Relaxed structures: ZrWCoSi2

Biaxial strain was applied to ZrWCoSi2 in the (001) plane. Positive strain is tensile. The atoms and the rest of the lattice relaxed, so that the only stress is the imposed one.

ZrWCoSi2 (I-4m2), -1.5% biaxial strain in the (001) plane, spin-polarized, relaxed in PBEsol (VASP):
{"group": "I-4m2", "cell": {"a": 3.676, "c": 10.885}, "sites": [["Co", "2c", 0, 0.5, 0.25], ["Si", "4e", 0, 0, 0.3941], ["W", "2d", 0, 0.5, 0.75], ["Zr", "2a", 0, 0, 0]]}

ZrWCoSi2 (I-4m2), +1.5% biaxial strain in the (001) plane, spin-polarized, relaxed in PBEsol (VASP):
{"group": "I-4m2", "cell": {"a": 3.788, "c": 10.552}, "sites": [["Co", "2c", 0, 0.5, 0.25], ["Si", "4e", 0, 0, 0.3911], ["W", "2d", 0, 0.5, 0.75], ["Zr", "2a", 0, 0, 0]]}

ZrWCoSi2 (I-4m2), +3% biaxial strain in the (001) plane, spin-polarized, relaxed in PBEsol (VASP):
{"group": "I-4m2", "cell": {"a": 3.844, "c": 10.37}, "sites": [["Co", "2c", 0, 0.5, 0.25], ["Si", "4e", 0, 0, 0.3891], ["W", "2d", 0, 0.5, 0.75], ["Zr", "2a", 0, 0, 0]]}

ZrWCoSi2 (I-4m2), +3% biaxial strain in the (001) plane, other dimensions held, spin-polarized, relaxed in PBEsol (VASP):
{"group": "I-4m2", "cell": {"a": 3.844, "c": 10.723}, "sites": [["Co", "2c", 0, 0.5, 0.25], ["Si", "4e", 0, 0, 0.3902], ["W", "2d", 0, 0.5, 0.75], ["Zr", "2a", 0, 0, 0]]}
